Relaxed structures from a DFT study of interstitial As in Y2O3 (Ia-3)

They can include metastable forms and reference structures, such as a clean host or a free molecule. Learned potentials proposed many of the starting structures, and made any amorphous part.

A periodic cell (AsO48Y32, charge -3), relaxed in r2SCAN:
81
Lattice="0 0 -10.6087 0 10.6087 0 10.6087 0 0" pbc="T T T"
Y 0.137 0.137 -10.478
O 4.356 1.69 -10.336
O 6.778 3.93 -9.623
O 1.49 6.709 -9.621
O 9.152 9.306 -9.581
O 3.882 4.569 -9.342
O 6.335 6.821 -9.289
O 4.302 9.104 -9.256
O 9.492 1.523 -9.197
O 6.709 0.997 -9.124
O 9.125 6.504 -9.128
O 1.421 9.494 -9.096
O 0.266 4.372 -8.911
Y 5.156 2.621 -8.418
As 2.279 2.29 -8.329
Y 10.604 7.95 -8.309
Y 2.195 5.157 -7.993
Y 7.575 5.298 -8.022
Y 8.283 10.594 -7.947
Y 3.015 10.402 -7.834
Y 10.399 2.787 -7.605
Y 5.29 7.868 -7.623
O 6.269 3.792 -6.767
O 3.846 6.269 -6.822
O 6.706 9.46 -6.832
O 4.573 1.275 -6.732
O 9.044 4.358 -6.678
O 0.991 6.781 -6.681
O 9.542 9.077 -6.669
O 6.757 6.632 -6.371
O 9.108 1.36 -6.315
O 3.937 9.044 -6.26
O 1.708 0.263 -6.248
O 1.276 3.887 -6.041
Y 2.62 2.193 -5.458
Y 5.225 5.225 -5.39
Y 7.868 2.991 -5.321
Y 10.517 5.319 -5.275
Y 2.594 7.579 -5.317
Y 7.95 8.237 -5.324
Y 5.337 10.517 -5.297
Y 10.567 10.555 -5.212
O 6.82 1.324 -4.282
O 3.792 3.846 -4.342
O 9.054 6.681 -4.198
O 1.484 9.125 -4.113
O 4.24 6.753 -3.983
O 0.995 1.492 -3.906
O 9.462 3.785 -3.909
O 6.631 4.245 -3.859
O 6.414 9.053 -3.936
O 3.933 0.992 -3.834
O 1.325 6.334 -3.792
O 9.231 9.475 -3.773
Y 5.301 2.593 -3.041
Y 10.603 7.95 -2.928
Y 2.99 5.29 -2.744
Y 8.234 5.29 -2.664
Y 2.307 10.601 -2.669
Y 7.686 10.603 -2.667
Y 5.288 7.947 -2.382
Y 10.593 2.667 -2.331
O 4.357 3.93 -1.568
O 6.678 6.414 -1.56
O 9.305 1.034 -1.464
O 6.497 1.481 -1.487
O 1.357 4.3 -1.505
O 3.947 9.539 -1.538
O 9.474 6.843 -1.385
O 1.036 9.152 -1.309
O 3.783 6.703 -1.153
O 1.522 1.418 -1.125
O 9.077 3.946 -1.073
O 6.843 9.226 -1.146
Y 2.783 3.01 -0.212
Y 5.318 5.338 -0.097
Y 10.553 5.406 -0.051
Y 5.407 10.56 -0.058
Y 7.947 2.305 -0.015
Y 7.949 7.685 -0.013
Y 2.669 8.282 -0.02

A periodic cell (AsO48Y32, charge -1), relaxed in r2SCAN:
81
Lattice="0 0 -10.6087 0 10.6087 0 10.6087 0 0" pbc="T T T"
Y 2.63 2.962 -10.579
O 3.916 1.409 -9.618
O 6.769 3.955 -9.568
O 1.512 6.587 -9.598
O 9.002 9.241 -9.582
O 1.167 9.22 -9.457
O 9.361 1.669 -9.29
O 4.286 9.062 -9.272
O 1.033 3.807 -9.228
O 6.343 6.788 -9.234
O 6.632 1.026 -9.117
O 3.923 4.26 -9.109
O 9.203 6.312 -9.136
Y 5.34 2.694 -8.312
Y 10.519 7.907 -8.256
Y 8.301 0.002 -7.956
Y 2.3 5.301 -7.957
Y 7.6 5.306 -7.956
As 0.919 10.584 -7.977
Y 3.459 0.019 -7.937
Y 10.544 2.68 -7.653
Y 5.335 7.925 -7.598
O 9.21 4.288 -6.788
O 3.921 6.352 -6.805
O 6.632 9.591 -6.793
O 6.351 3.831 -6.679
O 1.03 6.792 -6.688
O 4.316 1.573 -6.618
O 9.359 8.938 -6.626
O 1.253 1.341 -6.498
O 9.039 1.37 -6.328
O 1.505 4.004 -6.315
O 6.768 6.662 -6.346
O 3.916 9.21 -6.281
Y 7.953 3.007 -5.297
Y 5.277 5.305 -5.302
Y 10.606 5.313 -5.305
Y 2.629 7.645 -5.338
Y 7.891 8.255 -5.261
Y 10.554 10.563 -5.314
Y 5.34 0.019 -5.239
Y 2.629 2.365 -5.223
O 1.47 9.233 -4.288
O 6.806 1.402 -4.229
O 3.815 3.96 -4.224
O 9.088 6.663 -4.247
O 9.558 3.814 -3.928
O 4.246 6.808 -3.943
O 6.311 9.14 -3.895
O 3.921 1.073 -3.782
O 1.02 1.474 -3.847
O 6.667 4.274 -3.809
O 1.372 6.359 -3.814
O 9.197 9.544 -3.79
Y 5.294 2.669 -2.982
Y 10.593 7.959 -3.009
Y 2.269 0.001 -2.654
Y 7.613 0 -2.652
Y 2.973 5.307 -2.653
Y 8.292 5.307 -2.653
Y 10.59 2.65 -2.303
Y 5.288 7.947 -2.321
O 9.189 1.073 -1.523
O 1.373 4.248 -1.496
O 6.662 6.338 -1.5
O 1.024 9.137 -1.475
O 3.917 9.541 -1.513
O 6.307 1.469 -1.407
O 4.246 3.805 -1.362
O 9.561 6.797 -1.381
O 9.089 3.946 -1.063
O 3.809 6.656 -1.079
O 6.797 9.211 -1.074
O 1.462 1.375 -1.023
Y 2.621 8.249 -0.076
Y 5.333 10.595 -0.056
Y 10.533 0.044 -0.003
Y 7.89 2.358 -0.044
Y -0.001 5.292 -0.004
Y 5.274 5.309 -0.002
Y 7.947 7.602 -0.011

A periodic cell (AsO48Y32, charge +1), relaxed in r2SCAN:
81
Lattice="0 0 -10.6087 0 10.6087 0 10.6087 0 0" pbc="T T T"
Y 5.363 0.021 -10.585
Y 5.278 5.284 -10.585
Y 0.029 5.363 -10.592
Y 2.69 8.319 -10.601
Y 2.666 3.024 -10.535
Y 7.852 7.489 -10.519
As 0.734 0.733 -9.891
O 3.924 1.405 -9.577
O 6.809 3.943 -9.558
O 1.502 6.745 -9.545
O 9.025 9.151 -9.502
O 9.538 1.586 -9.192
O 1.036 3.925 -9.207
O 6.292 6.747 -9.174
O 4.295 9.147 -9.226
O 6.742 1.066 -9.11
O 3.939 4.268 -9.078
O 9.228 6.337 -9.085
O 1.416 9.55 -9.04
Y 5.347 2.668 -8.287
Y 10.601 7.958 -8.258
Y 3.024 0.079 -7.951
Y 8.319 0.017 -7.923
Y 2.326 5.344 -7.945
Y 7.626 5.288 -7.916
Y 0.077 2.665 -7.591
Y 5.313 7.984 -7.595
O 9.258 4.255 -6.786
O 3.954 6.372 -6.781
O 6.707 9.585 -6.785
O 1.403 1.038 -6.691
O 4.27 1.534 -6.677
O 6.373 3.832 -6.66
O 1.054 6.808 -6.672
O 9.575 9.13 -6.614
O 3.827 9.258 -6.36
O 9.146 1.388 -6.314
O 1.533 3.938 -6.345
O 6.825 6.708 -6.319
Y 0.02 0.03 -5.251
Y 5.286 0.028 -5.337
Y 2.669 2.327 -5.271
Y 7.985 3.02 -5.3
Y 0.028 5.279 -5.329
Y 5.322 5.322 -5.291
Y 2.698 7.625 -5.325
Y 7.956 8.304 -5.286
O 6.748 1.441 -4.322
O 9.146 6.676 -4.274
O 1.528 9.226 -4.279
O 3.833 3.954 -4.242
O 1.069 1.504 -3.873
O 9.587 3.83 -3.907
O 1.441 6.292 -3.867
O 4.295 6.824 -3.905
O 6.34 9.146 -3.938
O 3.944 1.055 -3.808
O 6.709 4.296 -3.788
O 9.281 9.581 -3.598
Y 0.095 7.852 -3.126
Y 5.289 2.697 -2.99
Y 7.49 0.096 -2.764
Y 8.306 5.329 -2.657
Y 2.358 10.601 -2.66
Y 3.02 5.313 -2.629
Y 0.018 2.691 -2.296
Y 5.33 7.957 -2.308
O 9.152 1.111 -1.588
O 1.388 4.296 -1.465
O 6.677 6.34 -1.467
O 1.11 9.028 -1.465
O 4 9.575 -1.486
O 6.336 1.527 -1.387
O 4.257 3.828 -1.357
O 9.582 7.016 -1.331
O 1.594 1.42 -1.075
O 9.129 3.999 -1.038
O 3.83 6.705 -1.027
O 7.014 9.28 -1.035
Y 9.782 9.782 -0.828
Y 7.957 2.356 -0.012

A periodic cell (AsO48Y32, charge +3), relaxed in r2SCAN:
81
Lattice="0 0 -10.6087 0 10.6087 0 10.6087 0 0" pbc="T T T"
Y 0.036 0.025 -10.553
Y 5.316 0.013 -10.6
Y 2.69 3.021 -10.605
Y 0.024 5.321 -10.591
Y 5.325 5.319 -10.6
Y 7.958 7.612 -10.604
Y 2.688 8.297 -10.593
Y 7.96 2.317 -10.55
O 3.856 1.411 -9.601
O 6.812 3.935 -9.554
O 1.524 6.675 -9.576
O 9.115 9.245 -9.581
O 1.06 3.814 -9.212
O 6.365 6.809 -9.213
O 4.299 9.12 -9.245
O 6.701 1.038 -9.101
O 9.554 1.486 -9.097
O 3.938 4.279 -9.11
O 9.233 6.319 -9.131
O 1.39 9.578 -9.019
Y 0.006 7.886 -8.393
Y 5.327 2.685 -8.309
Y 3.116 0.032 -8.033
Y 2.348 5.329 -7.962
Y 7.623 5.315 -7.964
Y 8.286 10.548 -8.002
Y 0.066 2.711 -7.603
Y 5.314 7.958 -7.622
O 1.502 1.099 -6.893
O 9.225 4.22 -6.765
O 3.969 6.344 -6.798
O 9.541 9.026 -6.781
O 6.666 9.591 -6.785
O 4.302 1.53 -6.673
O 6.35 3.844 -6.675
O 1.066 6.904 -6.664
O 1.507 3.98 -6.328
O 6.83 6.708 -6.334
O 3.744 9.254 -6.341
O 9.386 1.222 -6.028
Y 0.561 10.078 -5.839
Y 2.72 2.359 -5.367
Y 5.278 0 -5.288
Y 7.872 3.135 -5.26
Y 5.324 5.329 -5.297
Y 0.012 5.367 -5.311
Y 2.759 7.528 -5.278
Y 7.933 8.313 -5.342
O 6.745 1.411 -4.29
O 3.826 3.944 -4.271
As 9.578 1.082 -4.236
O 9.161 6.824 -4.218
O 1.619 9.142 -4.21
O 0.765 1.266 -4.1
O 9.438 9.896 -4.054
O 9.622 3.904 -3.9
O 4.326 6.789 -3.9
O 6.431 9.157 -3.892
O 3.825 1.092 -3.825
O 6.708 4.296 -3.798
O 1.4 6.339 -3.78
Y 5.276 2.683 -2.992
Y 0.096 7.921 -2.951
Y 3.034 5.317 -2.624
Y 8.327 5.37 -2.629
Y 2.332 10.58 -2.6
Y 7.516 0.054 -2.541
Y 5.331 7.957 -2.29
Y 10.592 2.775 -2.176
O 1.401 4.293 -1.467
O 6.71 6.366 -1.48
O 3.938 9.586 -1.496
O 9.235 1.024 -1.406
O 6.35 1.511 -1.376
O 4.279 3.831 -1.376
O 9.604 6.819 -1.366
O 1.053 9.139 -1.332
O 1.488 1.42 -1.093
O 9.132 3.937 -1.014
O 3.838 6.707 -1.032
O 6.802 9.246 -1.02

A periodic cell (AsO48Y32, charge +5), relaxed in r2SCAN:
81
Lattice="0 0 -10.6087 0 10.6087 0 10.6087 0 0" pbc="T T T"
O 3.811 1.394 -9.574
O 6.772 3.971 -9.637
O 1.482 6.678 -9.528
O 4.162 9.106 -9.276
O 9.527 1.481 -9.234
O 1.051 3.792 -9.223
O 3.931 4.316 -9.155
O 8.692 9.114 -9.235
O 6.635 1.142 -9.107
O 6.677 7.223 -9.114
O 1.331 9.639 -9.142
O 9.116 6.676 -8.684
Y 5.234 2.692 -8.31
Y 0.297 7.979 -8.21
Y 2.982 0.056 -7.98
Y 7.702 5.008 -7.979
As 7.956 7.954 -7.955
Y 8.209 0.294 -7.933
Y 2.322 5.246 -7.932
Y 5.008 7.932 -7.702
Y 0.068 2.61 -7.602
O 6.798 9.235 -7.217
O 1.372 0.986 -6.758
O 9.276 4.16 -6.805
O 3.974 6.272 -6.771
O 9.238 8.691 -6.796
O 4.253 1.509 -6.689
O 6.385 3.82 -6.678
O 7.22 6.795 -6.674
O 1.143 6.805 -6.636
O 3.822 9.232 -6.384
O 9.139 1.331 -6.275
O 1.492 3.908 -6.338
Y 5.207 0.042 -5.261
Y 2.641 2.31 -5.3
Y 5.263 5.207 -5.259
Y 0.013 5.291 -5.292
Y 0.042 0.041 -5.21
Y 7.981 2.982 -5.244
Y 2.692 7.602 -5.235
Y 7.932 8.209 -5.009
O 6.756 1.371 -4.316
O 3.827 3.917 -4.275
O 1.508 9.222 -4.255
O 9.109 6.637 -4.159
O 6.273 9.14 -3.97
O 1.028 1.475 -3.92
O 9.576 3.813 -3.908
O 4.316 6.756 -3.932
O 3.918 1.028 -3.827
O 6.69 4.253 -3.792
O 1.396 6.335 -3.812
O 9.233 9.525 -3.821
Y 5.299 2.642 -2.993
Y 0.061 7.931 -2.98
Y 7.603 0.067 -2.691
Y 2.994 5.299 -2.662
Y 2.309 0.002 -2.642
Y 8.309 5.235 -2.612
Y 0.004 2.66 -2.313
Y 5.242 7.979 -2.322
O 9.223 1.05 -1.51
O 1.385 4.273 -1.478
O 6.679 6.385 -1.481
O 3.907 9.575 -1.492
O 6.336 1.491 -1.396
O 4.275 3.826 -1.386
O 0.988 9.155 -1.371
O 9.637 6.772 -1.33
O 6.802 9.276 -1.143
O 1.476 1.385 -1.029
O 9.157 3.932 -0.987
O 3.795 6.688 -1.048
Y 7.977 7.704 -0.294
Y 7.931 2.321 -0.059
Y 5.259 5.259 -0.096
Y 2.611 8.309 -0.067
Y 5.289 0.013 -0.013
Y 0.042 0.095 -0.045
Y 2.663 2.991 -0.005
Y 0.099 5.26 -0.043

A periodic cell (AsO48Y32, charge -2, atomic moments summing to 0.6 μB), relaxed in r2SCAN:
81
Lattice="0 0 -10.6087 0 10.6087 0 10.6087 0 0" pbc="T T T"
Y 2.624 2.956 -10.577
Y 5.26 5.305 -10.587
O 3.922 1.405 -9.628
O 6.76 3.944 -9.556
O 1.52 6.579 -9.613
O 8.994 9.24 -9.57
O 1.167 9.211 -9.466
O 9.355 1.672 -9.297
O 4.279 9.06 -9.279
O 1.026 3.807 -9.232
O 6.332 6.784 -9.226
O 6.624 1.016 -9.109
O 3.913 4.241 -9.091
O 9.208 6.31 -9.14
Y 5.345 2.7 -8.293
Y 10.509 7.907 -8.245
Y 2.314 5.308 -7.956
Y 7.604 5.299 -7.958
As 0.933 10.567 -7.984
Y 3.479 0.025 -7.94
Y 8.283 10.595 -7.942
Y 10.557 2.668 -7.654
Y 5.334 7.925 -7.605
O 9.225 4.275 -6.801
O 3.936 6.363 -6.792
O 6.614 9.601 -6.789
O 6.364 3.846 -6.661
O 1.039 6.787 -6.703
O 4.304 1.591 -6.622
O 9.337 8.917 -6.596
O 1.271 1.319 -6.494
O 6.795 6.679 -6.424
O 9.044 1.365 -6.332
O 1.517 3.995 -6.337
O 3.911 9.221 -6.284
Y 7.956 3.003 -5.296
Y 0.013 5.306 -5.313
Y 2.627 7.647 -5.345
Y 10.536 10.541 -5.322
Y 5.33 0.043 -5.243
Y 2.631 2.383 -5.221
Y 5.369 5.399 -5.206
Y 7.831 8.214 -5.187
O 9.192 6.676 -4.301
O 1.465 9.239 -4.296
O 6.807 1.406 -4.24
O 3.831 3.98 -4.213
O 9.562 3.826 -3.939
O 4.154 6.835 -3.928
O 6.272 9.239 -3.883
O 3.907 1.089 -3.787
O 1.015 1.486 -3.842
O 6.684 4.192 -3.785
O 1.374 6.344 -3.817
O 9.19 9.546 -3.774
Y 5.288 2.667 -2.978
Y 10.602 7.955 -3.023
Y 2.274 0.001 -2.659
Y 7.603 0.008 -2.656
Y 2.967 5.31 -2.651
Y 8.239 5.387 -2.72
Y 5.375 7.868 -2.377
Y 10.569 2.668 -2.307
O 9.186 1.078 -1.519
O 1.364 4.246 -1.497
O 1.029 9.142 -1.483
O 3.926 9.539 -1.534
O 6.303 1.463 -1.403
O 6.672 6.277 -1.385
O 9.558 6.816 -1.393
O 4.235 3.793 -1.349
O 9.067 3.963 -1.072
O 3.823 6.648 -1.078
O 6.813 9.193 -1.078
O 1.455 1.373 -1.019
Y 7.881 2.369 -0.051
Y 2.632 8.249 -0.102
Y 5.328 10.569 -0.075
Y 10.523 0.042 -0.007
Y 10.595 5.293 -0.02
Y 7.941 7.587 -0.001

A periodic cell (AsO48Y32, atomic moments summing to 0.8 μB), relaxed in r2SCAN:
81
Lattice="0 0 -10.6087 0 10.6087 0 10.6087 0 0" pbc="T T T"
Y 2.637 2.985 -10.599
O 3.862 1.395 -9.601
O 6.763 3.95 -9.569
O 1.482 6.633 -9.583
O 9.091 9.244 -9.569
O 9.352 1.673 -9.287
O 4.287 9.085 -9.256
O 1.357 9.346 -9.323
O 1.034 3.815 -9.235
O 6.342 6.796 -9.234
O 6.619 1.023 -9.12
O 3.914 4.264 -9.115
O 9.207 6.315 -9.127
Y 5.321 2.684 -8.314
Y 10.542 7.875 -8.261
Y 8.262 0 -7.957
Y 2.301 5.304 -7.958
Y 7.589 5.304 -7.958
As 0.768 10.596 -7.953
Y 3.352 0.007 -7.948
Y 10.547 2.724 -7.655
Y 5.319 7.927 -7.602
O 9.209 4.29 -6.792
O 3.914 6.346 -6.799
O 6.62 9.588 -6.794
O 4.298 1.53 -6.651
O 6.344 3.815 -6.682
O 1.032 6.79 -6.681
O 1.384 1.26 -6.606
O 9.351 8.938 -6.631
O 9.1 1.366 -6.345
O 1.484 3.974 -6.331
O 6.763 6.661 -6.348
O 3.867 9.217 -6.308
Y 5.319 0.009 -5.253
Y 7.952 2.999 -5.302
Y 5.284 5.301 -5.304
Y 10.601 5.313 -5.293
Y 2.636 7.626 -5.318
Y 7.882 8.25 -5.259
Y 10.548 10.549 -5.26
Y 2.65 2.363 -5.23
O 6.803 1.389 -4.253
O 1.471 9.229 -4.268
O 3.813 3.953 -4.237
O 9.095 6.667 -4.242
O 1.018 1.476 -3.892
O 9.558 3.81 -3.935
O 4.253 6.805 -3.936
O 6.308 9.139 -3.893
O 3.914 1.071 -3.787
O 6.674 4.268 -3.816
O 1.374 6.352 -3.808
O 9.206 9.544 -3.782
Y 5.301 2.668 -2.991
Y 10.594 7.944 -2.99
Y 2.282 0 -2.652
Y 7.601 0 -2.652
Y 2.985 5.307 -2.652
Y 8.288 5.305 -2.654
Y 10.591 2.664 -2.316
Y 5.298 7.943 -2.314
O 9.203 1.066 -1.526
O 1.373 4.256 -1.502
O 6.672 6.342 -1.493
O 3.912 9.541 -1.515
O 6.304 1.468 -1.412
O 4.254 3.806 -1.371
O 9.558 6.8 -1.372
O 1.018 9.134 -1.419
O 9.094 3.942 -1.065
O 3.811 6.659 -1.066
O 6.799 9.22 -1.053
O 1.469 1.381 -1.038
Y 2.646 8.248 -0.074
Y 10.543 0.061 -0.042
Y 7.88 2.36 -0.048
Y 5.283 5.309 -0.002
Y 10.602 5.294 -0.015
Y 7.95 7.611 -0.005
Y 5.315 10.601 -0.049

A periodic cell (AsO48Y32, charge +2, atomic moments summing to 0.8 μB), relaxed in r2SCAN:
81
Lattice="0 0 -10.6087 0 10.6087 0 10.6087 0 0" pbc="T T T"
Y 5.372 0.015 -10.584
Y 5.285 5.289 -10.592
Y 0.03 5.372 -10.601
Y 2.696 3.059 -10.549
Y 7.85 7.489 -10.52
As 0.828 0.828 -9.785
O 3.908 1.399 -9.588
O 6.812 3.94 -9.566
O 1.499 6.767 -9.541
O 9.034 9.148 -9.501
O 9.643 1.465 -9.273
O 1.026 3.909 -9.215
O 6.286 6.749 -9.176
O 4.269 9.148 -9.217
O 1.34 9.645 -9.152
O 6.767 1.074 -9.114
O 3.929 4.267 -9.092
O 9.233 6.337 -9.081
Y 5.349 2.67 -8.292
Y 10.586 7.949 -8.261
Y 3.059 0.065 -7.918
Y 7.615 5.294 -7.918
Y 2.322 5.35 -7.944
Y 8.316 10.602 -7.912
Y 0.066 2.695 -7.556
Y 5.309 7.972 -7.59
O 9.254 4.259 -6.792
O 3.946 6.365 -6.782
O 6.706 9.58 -6.788
O 1.4 1.026 -6.705
O 4.267 1.522 -6.685
O 6.364 3.831 -6.669
O 1.05 6.813 -6.675
O 9.581 9.129 -6.607
O 3.824 9.254 -6.354
O 9.149 1.398 -6.343
O 1.523 3.929 -6.348
O 6.822 6.709 -6.319
Y 5.291 0.023 -5.328
Y 2.671 2.322 -5.264
Y 7.972 3.025 -5.305
Y 0.023 5.285 -5.325
Y 5.321 5.321 -5.293
Y 2.697 7.616 -5.32
Y 7.954 8.298 -5.277
Y 0.014 0.03 -5.242
O 6.752 1.438 -4.326
O 9.147 6.677 -4.273
O 1.533 9.233 -4.278
O 3.832 3.946 -4.25
O 9.581 3.827 -3.909
O 1.439 6.287 -3.865
O 4.295 6.823 -3.906
O 6.344 9.147 -3.937
O 3.941 1.05 -3.8
O 1.074 1.5 -3.847
O 6.71 4.296 -3.792
O 9.29 9.585 -3.579
Y 0.095 7.85 -3.124
Y 5.295 2.697 -2.999
Y 7.491 0.094 -2.763
Y 8.299 5.337 -2.661
Y 2.354 10.586 -2.665
Y 3.025 5.31 -2.642
Y 10.601 2.702 -2.299
Y 5.338 7.954 -2.316
O 9.148 1.113 -1.579
O 1.398 4.27 -1.468
O 6.678 6.341 -1.468
O 1.113 9.035 -1.467
O 4.008 9.581 -1.485
O 6.337 1.534 -1.382
O 4.258 3.822 -1.361
O 9.584 7.036 -1.325
O 1.463 1.339 -0.97
O 9.129 4.008 -1.032
O 3.828 6.705 -1.033
O 7.036 9.289 -1.028
Y 9.806 9.805 -0.809
Y 7.949 2.353 -0.027
Y 2.702 8.316 -0.013

A periodic cell (AsO48Y32, charge +4, atomic moments summing to 0.9 μB), relaxed in r2SCAN:
81
Lattice="0 0 -10.6087 0 10.6087 0 10.6087 0 0" pbc="T T T"
Y 0.057 0.015 -10.556
Y 5.302 0.008 -10.589
Y 7.954 2.331 -10.57
Y 2.706 3.024 -10.591
Y 0.03 5.331 -10.576
Y 5.325 5.32 -10.6
Y 7.96 7.6 -10.6
Y 2.688 8.293 -10.589
O 3.854 1.408 -9.587
O 6.823 3.93 -9.571
O 1.522 6.687 -9.561
O 9.119 9.25 -9.597
O 1.068 3.817 -9.212
O 6.361 6.808 -9.219
O 4.285 9.125 -9.233
O 6.704 1.044 -9.116
O 9.552 1.483 -9.127
O 3.945 4.284 -9.112
O 9.238 6.333 -9.127
O 1.38 9.594 -9.031
Y 0.005 7.895 -8.379
Y 5.326 2.685 -8.32
Y 3.103 0.033 -8.025
Y 2.354 5.333 -7.963
Y 7.62 5.33 -7.981
Y 8.274 10.541 -8.026
Y 0.073 2.72 -7.621
Y 5.312 7.957 -7.628
O 1.493 1.107 -6.865
O 9.228 4.231 -6.783
O 3.959 6.36 -6.795
O 9.541 9.055 -6.769
O 6.669 9.589 -6.786
O 4.321 1.529 -6.669
O 6.328 3.87 -6.704
O 1.052 6.889 -6.654
O 1.509 3.977 -6.331
O 6.828 6.708 -6.342
O 3.755 9.266 -6.326
O 9.361 1.278 -5.965
Y 0.531 10.116 -5.805
Y 2.75 2.374 -5.378
Y 7.927 8.299 -5.35
Y 7.847 3.166 -5.329
Y 5.315 5.346 -5.303
Y 0.021 5.365 -5.331
Y 2.749 7.541 -5.278
Y 5.279 10.588 -5.296
O 6.87 1.385 -4.286
O 3.841 3.944 -4.266
As 9.526 1.118 -4.194
O 9.163 6.794 -4.216
O 1.59 9.151 -4.206
O 0.688 1.283 -4.033
O 9.367 9.956 -4.028
O 9.615 3.774 -3.926
O 4.312 6.794 -3.903
O 6.419 9.136 -3.896
O 3.851 1.096 -3.827
O 6.713 4.289 -3.819
O 1.396 6.322 -3.783
Y 5.295 2.693 -2.98
Y 0.104 7.894 -2.938
Y 3.047 5.32 -2.625
Y 8.315 5.35 -2.619
Y 2.346 10.57 -2.593
Y 7.481 10.592 -2.516
Y 5.317 7.941 -2.287
Y 0.054 2.796 -2.146
O 9.261 1.028 -1.537
O 6.716 6.349 -1.489
O 3.938 9.58 -1.494
O 6.358 1.493 -1.38
O 4.296 3.822 -1.381
O 1.429 4.315 -1.444
O 9.6 6.805 -1.368
O 1.054 9.135 -1.336
O 1.509 1.416 -1.082
O 9.155 3.932 -1.022
O 3.84 6.701 -1.027
O 6.781 9.218 -0.995

A periodic cell (AsO48Y32, charge +2, atomic moments summing to 0.7 μB), relaxed in r2SCAN:
81
Lattice="0 0 -10.6087 0 10.6087 0 10.6087 0 0" pbc="T T T"
O 3.855 1.334 -9.583
O 6.777 3.902 -9.597
O 1.463 6.65 -9.543
O 9.152 9.133 -9.538
O 1.194 3.67 -9.372
O 9.603 1.377 -9.296
O 6.299 6.828 -9.262
O 4.287 9.094 -9.244
O 6.723 1.019 -9.136
O 3.972 4.24 -9.132
O 1.409 9.581 -9.12
O 9.17 6.266 -8.928
Y 5.31 2.589 -8.328
Y 0.093 8.05 -8.248
As 10.005 4.96 -7.992
Y 2.362 5.258 -7.969
Y 3.086 10.553 -7.968
Y 8.313 10.583 -7.967
Y 7.208 5.333 -7.946
Y 0.262 2.301 -7.794
Y 5.281 7.989 -7.585
O 1.47 0.878 -6.765
O 3.918 6.318 -6.8
O 6.713 9.563 -6.797
O 4.283 1.464 -6.694
O 6.313 3.771 -6.67
O 9.584 9.141 -6.667
O 1.061 6.805 -6.608
O 9.222 1.504 -6.451
O 8.972 4.873 -6.542
O 1.377 3.832 -6.411
O 6.685 6.721 -6.305
O 3.845 9.212 -6.327
Y 2.683 2.264 -5.3
Y 7.962 2.989 -5.291
Y 5.277 5.295 -5.261
Y 2.679 7.631 -5.28
Y 7.975 8.26 -5.299
Y 5.344 10.597 -5.309
Y 10.607 10.602 -5.26
Y 0.12 5.303 -5.085
O 6.854 1.376 -4.295
O 3.793 3.906 -4.287
O 1.488 9.224 -4.258
O 9.159 6.671 -4.185
O 1.079 1.47 -3.934
O 9.58 3.77 -3.928
O 4.278 6.79 -3.921
O 6.372 9.103 -3.931
O 3.961 1.029 -3.821
O 6.699 4.245 -3.817
O 9.235 9.558 -3.809
O 1.425 6.383 -3.721
Y 5.34 2.626 -3.014
Y 0.003 7.98 -2.972
Y 3.062 5.293 -2.662
Y 2.355 10.573 -2.666
Y 7.622 10.596 -2.665
Y 8.3 5.277 -2.636
Y 0.015 2.572 -2.326
Y 5.326 7.949 -2.323
O 1.435 4.196 -1.599
O 9.241 1.006 -1.513
O 6.7 6.34 -1.504
O 3.962 9.54 -1.493
O 6.371 1.478 -1.392
O 4.316 3.799 -1.426
O 1.094 9.068 -1.38
O 9.591 6.779 -1.315
O 1.511 1.315 -1.066
O 9.185 3.912 -1.042
O 3.817 6.66 -1.043
O 6.844 9.202 -1.047
Y 0.171 5.252 -0.215
Y 2.753 2.902 -0.085
Y 5.298 5.274 -0.056
Y 0.002 10.527 -0.072
Y 7.987 2.296 -0.009
Y 7.935 7.613 -0.023
Y 2.691 8.277 -0.007
Y 5.348 10.579 -0.017

A periodic cell (AsO48Y32, atomic moments summing to 0.8 μB), relaxed in r2SCAN:
81
Lattice="0 0 -10.6087 0 10.6087 0 10.6087 0 0" pbc="T T T"
Y 0.01 0.038 -10.596
Y 7.975 2.292 -10.596
Y 2.643 3.049 -10.553
Y 5.356 5.29 -10.586
Y 7.977 7.603 -10.603
O 1.174 7.048 -10.356
As 2.67 5.993 -9.941
O 3.845 1.393 -9.569
O 6.82 3.926 -9.562
O 9.165 9.198 -9.568
O 9.556 1.468 -9.199
O 6.383 6.78 -9.224
O 4.35 9.221 -9.226
O 6.741 1.019 -9.11
O 1.004 3.716 -9.108
O 9.274 6.313 -9.091
O 1.422 9.598 -9.098
O 4.009 4.14 -8.917
Y 5.382 2.595 -8.251
Y 0.057 7.928 -8.35
Y 8.321 10.548 -7.958
Y 3.038 0.027 -7.942
Y 7.628 5.293 -7.93
Y 5.264 7.914 -7.641
Y 10.567 2.591 -7.544
Y 2.473 4.998 -7.514
O 1.396 1.005 -6.77
O 9.212 4.234 -6.769
O 1.116 6.672 -6.766
O 6.683 9.528 -6.816
O 4.28 1.484 -6.655
O 3.982 6.298 -6.661
O 9.616 9.037 -6.712
O 6.37 3.8 -6.643
O 3.816 9.207 -6.352
O 9.084 1.304 -6.315
O 6.816 6.674 -6.347
O 1.37 3.787 -6.119
Y 7.952 2.96 -5.282
Y 10.543 5.307 -5.271
Y 2.667 7.604 -5.281
Y 7.971 8.285 -5.321
Y 0.015 10.547 -5.312
Y 5.326 10.576 -5.305
Y 2.661 2.227 -5.239
Y 5.375 5.316 -5.223
O 6.789 1.355 -4.252
O 3.807 3.926 -4.274
O 1.507 9.211 -4.265
O 9.095 6.68 -4.242
O 1.021 1.441 -3.921
O 9.537 3.803 -3.917
O 4.277 6.806 -3.916
O 6.38 9.107 -3.945
O 3.947 1.032 -3.812
O 6.688 4.22 -3.768
O 1.365 6.353 -3.824
O 9.247 9.54 -3.812
Y 5.301 2.643 -2.978
Y 0.011 7.947 -2.935
Y 2.295 0.041 -2.668
Y 7.639 10.602 -2.658
Y 2.963 5.303 -2.642
Y 8.285 5.292 -2.636
Y 10.592 2.62 -2.335
Y 5.334 7.993 -2.328
O 1.306 4.197 -1.582
O 9.233 1.023 -1.472
O 6.646 6.336 -1.481
O 4.002 9.701 -1.548
O 6.39 1.52 -1.384
O 4.271 3.832 -1.36
O 9.493 6.757 -1.393
O 1.025 9.264 -1.441
O 3.766 6.869 -1.207
O 9.085 3.894 -1.054
O 1.513 1.41 -1.017
O 6.839 9.233 -1.047
Y 2.733 8.617 -0.082
Y 5.372 0.056 0.001
Y 10.556 5.197 -0.009
